Relaxed structures: Pb3Sn2HgTe6

In Pb3Sn2HgTe6, one Pb atom in 6 (site 2 of 3) was replaced by Al, Ga or Bi. All runs used one cell of 24 atoms, in which the atoms and the lattice relaxed.

Pb3Sn2HgTe6 (Pm), relaxed in r2SCAN+rVV10 (doubtful: the cells may differ in a second way, such as a distortion that only some of them made, so their differences needn't come from the stated change):
{"group": "Pm", "cell": {"a": 7.816, "b": 4.489, "c": 11.061, "beta": 91.11}, "sites": [["Hg", "1b", 0.8554, 0.5, 0.8212], ["Pb", "1a", 0.0016, 0, 0.4984], ["Pb", "1b", 0.1671, 0.5, 0.158], ["Pb", "1b", 0.5067, 0.5, 0.5018], ["Sn", "1a", 0.3389, 0, 0.8355], ["Sn", "1a", 0.6682, 0, 0.1583], ["Te", "1a", 0.3281, 0, 0.3371], ["Te", "1a", 0.6653, 0, 0.6884], ["Te", "1a", 0.9771, 0, 0.993], ["Te", "1b", 0.1709, 0.5, 0.6743], ["Te", "1b", 0.4964, 0.5, 0.0029], ["Te", "1b", 0.8243, 0.5, 0.3313]]}

Al substituting for Pb (site 2 of 3) in Pb3Sn2HgTe6 (Pm), 1 in 6, relaxed in r2SCAN:
24
Lattice="0 -8.9917 0 7.7712 -4.4959 -0.0413 -0.0585 4.4959 11.1137" pbc="T T T"
Te 3.932 -6.744 0.054
Hg 1.31 -2.248 1.545
Hg 1.407 -6.744 1.634
Sn 5.194 -9.001 1.775
Sn 5.194 -4.486 1.775
Te 6.48 -6.744 3.588
Te 2.501 -4.506 3.637
Te 2.501 0.01 3.637
Te 6.384 -2.248 3.727
Pb 3.887 -6.744 5.397
Pb 3.79 -2.248 5.371
Pb -0.021 -4.472 5.526
Pb -0.021 -0.024 5.526
Te 1.325 2.248 7.507
Te 5.191 -8.793 7.683
Te 5.191 -4.694 7.683
Te 1.028 -2.248 7.728
Al 6.413 -6.744 9.306
Sn 2.57 -4.517 9.279
Pb 6.484 -2.248 9.257
Sn 2.57 0.021 9.279
Te 7.573 -8.741 11.037
Te 4.039 -6.744 10.992
Te 7.573 -4.747 11.037

Al substituting for Pb (site 2 of 3) in Pb3Sn2HgTe6 (Pm), 1 in 6, relaxed in PBEsol:
24
Lattice="0 -8.8709 0 7.6389 -4.4355 -0.0113 -0.0157 4.4355 10.8901" pbc="T T T"
Te 3.78 -6.653 0.082
Hg 1.293 -2.218 1.532
Sn 5.091 -8.868 1.784
Hg 1.257 -6.653 1.799
Sn 5.091 -4.438 1.784
Te 6.44 -6.653 3.47
Te 2.509 -4.391 3.531
Te 2.509 -0.044 3.531
Te 6.338 -2.218 3.623
Pb 3.843 -6.653 5.296
Pb -0.004 -4.42 5.449
Pb 3.769 -2.218 5.391
Pb -0.004 -0.015 5.449
Te 1.327 -6.653 7.32
Te 5.144 -8.677 7.477
Te 5.144 -4.63 7.477
Te 1.093 -2.218 7.516
Al 6.354 -6.653 9.123
Sn 2.535 -4.445 9.132
Pb 6.361 -2.218 9.133
Sn 2.535 0.009 9.132
Te 7.537 -8.653 10.813
Te 3.987 -6.653 10.778
Te 7.537 -4.654 10.813

Al substituting for Pb (site 2 of 3) in Pb3Sn2HgTe6 (Pm), 1 in 6, relaxed in r2SCAN+rVV10:
24
Lattice="0 -8.9306 0 7.6953 -4.4653 -0.0174 -0.0244 4.4653 10.9899" pbc="T T T"
Te 3.835 -6.698 0.078
Hg 1.298 -2.233 1.535
Sn 5.135 -8.928 1.786
Hg 1.3 -6.698 1.751
Sn 5.135 -4.468 1.786
Te 6.459 -6.698 3.524
Te 2.52 -4.441 3.584
Te 2.52 -0.025 3.584
Te 6.374 -2.233 3.668
Pb 3.865 -6.698 5.351
Pb 3.789 -2.233 5.388
Pb -0.004 -4.446 5.485
Pb -0.004 -0.019 5.485
Te 1.328 -6.698 7.404
Te 5.171 -8.737 7.566
Te 5.171 -4.659 7.566
Te 1.083 -2.233 7.605
Al 6.389 -6.698 9.203
Sn 2.555 -4.481 9.206
Pb 6.411 -2.233 9.201
Sn 2.555 0.016 9.206
Te 7.562 -8.702 10.91
Te 4.019 -6.698 10.877
Te 7.562 -4.694 10.91

Al substituting for Pb (site 2 of 3) in Pb3Sn2HgTe6 (Pm), 1 in 6, relaxed in HSE06:
24
Lattice="0 -8.9726 0 7.7649 -4.4863 -0.0582 -0.0827 4.4863 11.0879" pbc="T T T"
Te 3.965 -6.729 0.039
Hg 1.475 -6.729 1.525
Hg 1.3 -2.243 1.529
Sn 5.19 -8.996 1.771
Sn 5.19 -4.463 1.771
Te 2.46 -8.939 3.612
Te 6.459 -6.729 3.582
Te 2.46 -4.52 3.612
Te 6.337 -2.243 3.735
Pb 3.747 -2.243 5.326
Pb 3.874 -6.729 5.374
Pb -0.037 -4.458 5.517
Pb -0.037 -0.028 5.517
Te 1.315 -6.729 7.489
Te 5.171 -8.771 7.677
Te 5.171 -4.688 7.677
Te 0.985 -2.243 7.73
Pb 6.489 -2.243 9.192
Al 6.384 -6.729 9.276
Sn 2.558 -4.507 9.25
Sn 2.558 0.02 9.25
Te 7.536 -8.707 11.017
Te 4.018 -6.729 10.96
Te 7.536 -4.752 11.017

Ga substituting for Pb (site 2 of 3) in Pb3Sn2HgTe6 (Pm), 1 in 6, relaxed in r2SCAN:
24
Lattice="0 -8.9619 0 7.8476 -4.4809 -0.0961 -0.136 4.4809 11.0575" pbc="T T T"
Te 3.952 -6.721 -0.013
Te 7.797 -13.338 0.06
Te 7.797 -9.066 0.06
Hg 1.434 -2.24 1.363
Sn 5.268 -8.979 1.748
Hg 1.509 -6.721 1.697
Sn 5.268 -4.464 1.748
Te 2.41 -4.448 3.537
Te 2.41 -0.032 3.537
Te 6.411 -6.721 3.584
Te 6.351 -2.24 3.672
Pb 3.817 -6.721 5.322
Pb -0.03 -4.464 5.483
Pb 3.835 -2.24 5.498
Pb -0.03 -0.017 5.483
Te 5.072 -4.568 7.479
Te 5.072 0.087 7.479
Te 1.227 2.24 7.458
Te 1.075 -2.24 7.585
Ga 6.502 -6.721 9.192
Sn 2.583 -4.481 9.186
Pb 6.476 -2.24 9.156
Sn 2.583 0 9.186
Te 3.885 -6.721 10.98

Ga substituting for Pb (site 2 of 3) in Pb3Sn2HgTe6 (Pm), 1 in 6, relaxed in PBEsol:
24
Lattice="0 -8.8727 0 7.666 -4.4364 -0.03 -0.0424 4.4364 10.841" pbc="T T T"
Te 0.016 -8.761 0.044
Te 3.793 -6.655 0.039
Te 0.016 -4.548 0.044
Hg 1.282 -2.218 1.514
Sn 5.102 -8.879 1.759
Sn 5.102 -4.43 1.759
Hg 1.256 -6.655 1.867
Te 6.431 -6.655 3.445
Te 2.486 -4.379 3.444
Te 2.486 -0.058 3.444
Te 6.336 -2.218 3.564
Pb 3.82 -6.655 5.26
Pb -0.019 -4.422 5.422
Pb -0.019 -0.014 5.422
Pb 3.787 -2.218 5.489
Te 5.094 -8.758 7.325
Te 1.31 -6.655 7.267
Te 5.094 -4.551 7.325
Te 1.155 -2.218 7.409
Ga 6.37 -6.655 9.124
Sn 2.533 -4.434 9.069
Pb 6.356 -2.218 9.072
Sn 2.533 -0.003 9.069
Te 3.872 -6.655 10.775

Ga substituting for Pb (site 2 of 3) in Pb3Sn2HgTe6 (Pm), 1 in 6, relaxed in r2SCAN+rVV10:
24
Lattice="0 -8.9278 0 7.7277 -4.4639 -0.038 -0.0539 4.4639 10.9175" pbc="T T T"
Te 7.712 -13.281 0.028
Te 7.712 -9.038 0.028
Te 3.847 -6.696 0.029
Hg 1.33 -2.232 1.477
Sn 5.151 -8.937 1.767
Hg 1.336 -6.696 1.809
Sn 5.151 -4.455 1.767
Te 6.446 -6.696 3.492
Te 2.476 -4.416 3.491
Te 2.476 -0.048 3.491
Te 6.365 -2.232 3.603
Pb 3.838 -6.696 5.293
Pb -0.02 -4.448 5.447
Pb -0.02 -0.016 5.447
Pb 3.825 -2.232 5.493
Te 1.301 -6.696 7.335
Te 5.102 -8.821 7.392
Te 5.102 -4.571 7.392
Te 1.147 -2.232 7.474
Sn 2.557 -4.463 9.124
Pb 6.41 -2.232 9.112
Sn 2.557 0 9.124
Ga 6.436 -6.696 9.17
Te 3.901 -6.696 10.851

Ga substituting for Pb (site 2 of 3) in Pb3Sn2HgTe6 (Pm), 1 in 6, relaxed in HSE06:
24
Lattice="0 -8.9228 0 7.8504 -4.4614 -0.1088 -0.154 4.4614 11.0579" pbc="T T T"
Te 3.964 -6.692 -0.024
Te 7.815 -9.016 0.094
Te 7.815 -4.368 0.094
Hg 1.462 -2.231 1.325
Sn 5.28 -8.944 1.745
Hg 1.563 -6.692 1.671
Sn 5.28 -4.441 1.745
Te 2.376 -4.43 3.521
Te 2.376 -0.032 3.521
Te 6.372 -6.692 3.606
Te 6.321 -2.231 3.682
Pb 3.791 -6.692 5.312
Pb -0.037 -4.446 5.478
Pb 3.82 -2.231 5.497
Pb -0.037 -0.016 5.478
Te 5.046 -4.535 7.465
Te 5.046 0.074 7.465
Te 1.203 2.231 7.463
Te 1.072 -2.231 7.57
Ga 6.491 -6.692 9.148
Pb 6.478 -2.231 9.138
Sn 2.578 -4.457 9.175
Sn 2.578 -0.005 9.175
Te 3.86 -6.692 10.985

Bi substituting for Pb (site 2 of 3) in Pb3Sn2HgTe6 (Pm), 1 in 6, relaxed in r2SCAN:
24
Lattice="0 -9.0175 0 7.8963 -4.5088 -0.0437 -0.0622 4.5088 11.1596" pbc="T T T"
Te 7.852 -13.431 0.084
Te 7.852 -9.113 0.084
Hg 1.579 -6.763 1.738
Sn 5.299 -9.022 1.809
Sn 5.299 -4.505 1.809
Hg 1.371 -2.254 1.82
Te 2.497 -8.975 3.63
Te 6.493 -6.763 3.619
Te 2.497 -4.551 3.63
Te 6.445 -2.254 3.653
Pb 3.92 -6.763 5.433
Pb 0.007 -4.516 5.542
Pb 3.903 -2.254 5.455
Pb 0.007 0.007 5.542
Te 5.121 -4.499 7.505
Te 1.204 -2.254 7.529
Te 5.121 -0.01 7.505
Te 1.287 2.254 7.495
Sn 2.655 -4.501 9.28
Pb 6.607 -2.254 9.297
Sn 2.655 -0.008 9.28
Bi 6.544 -6.763 9.433
Te 3.896 -6.763 11.1
Te 3.902 -2.254 11.117

Bi substituting for Pb (site 2 of 3) in Pb3Sn2HgTe6 (Pm), 1 in 6, relaxed in PBEsol:
24
Lattice="0 -8.8913 0 7.7189 -4.4457 0.0003 0.0006 4.4457 11.0179" pbc="T T T"
Te 3.813 -6.668 0.036
Te 3.849 -2.223 -0.001
Te 0.034 -8.843 0.065
Te 0.034 -4.494 0.065
Sn 5.139 -8.873 1.818
Sn 5.139 -4.464 1.818
Hg 1.296 -2.223 1.839
Hg 1.311 -6.668 1.85
Te 6.44 -11.114 3.577
Te 2.543 -8.883 3.558
Te 6.445 -6.668 3.572
Te 2.543 -4.454 3.558
Pb 3.861 -6.668 5.405
Pb 3.853 -2.223 5.412
Pb 0.002 -4.457 5.503
Pb 0.002 0.012 5.503
Te 1.33 -6.668 7.401
Te 5.113 -4.461 7.396
Te 1.299 -2.223 7.41
Te 5.113 0.015 7.396
Sn 2.579 -4.442 9.215
Sn 2.579 -0.004 9.215
Bi 6.439 -6.668 9.314
Pb 6.44 -2.223 9.256

Bi substituting for Pb (site 2 of 3) in Pb3Sn2HgTe6 (Pm), 1 in 6, relaxed in r2SCAN+rVV10:
24
Lattice="0 -8.9571 0 7.7747 -4.4785 -0.0047 -0.0064 4.4785 11.0897" pbc="T T T"
Te 3.85 -6.718 0.022
Te 0.021 -8.896 0.056
Te 0.021 -4.539 0.056
Sn 5.176 -8.936 1.838
Sn 5.176 -4.5 1.838
Hg 1.315 -2.239 1.837
Hg 1.342 -6.718 1.859
Te 6.466 -11.196 3.601
Te 2.561 -8.941 3.59
Te 6.471 -6.718 3.597
Te 2.561 -4.494 3.59
Pb 3.885 -6.718 5.438
Pb 0.003 -4.491 5.539
Pb 3.877 -2.239 5.452
Pb 0.003 0.012 5.539
Te 5.141 -4.487 7.441
Te 5.141 0.008 7.441
Te 1.328 2.239 7.448
Te 1.293 -2.239 7.453
Sn 2.599 -4.473 9.274
Pb 6.484 -2.239 9.304
Sn 2.599 -0.006 9.274
Bi 6.484 -6.718 9.387
Te 3.879 -6.718 11.069

Bi substituting for Pb (site 2 of 3) in Pb3Sn2HgTe6 (Pm), 1 in 6, relaxed in HSE06:
24
Lattice="0 -8.9973 0 7.9013 -4.4986 -0.052 -0.0741 4.4986 11.1187" pbc="T T T"
Te 7.852 -13.375 0.091
Te 7.852 -9.118 0.091
Hg 1.672 -6.748 1.716
Sn 5.307 -9.013 1.806
Sn 5.307 -4.483 1.806
Hg 1.386 -2.249 1.821
Te 2.468 -8.94 3.601
Te 6.476 -6.748 3.591
Te 2.468 -4.556 3.601
Te 6.402 -2.249 3.644
Pb 3.925 -6.748 5.41
Pb 0.001 -4.505 5.528
Pb 3.899 -2.249 5.464
Pb 0.001 0.006 5.528
Te 1.269 2.249 7.449
Te 5.108 -4.48 7.47
Te 1.162 -2.249 7.495
Te 5.108 -0.019 7.47
Sn 2.657 -4.486 9.24
Pb 6.632 -2.249 9.244
Sn 2.657 -0.013 9.24
Bi 6.541 -6.748 9.414
Te 3.881 -6.748 11.035
Te 3.895 -2.249 11.044
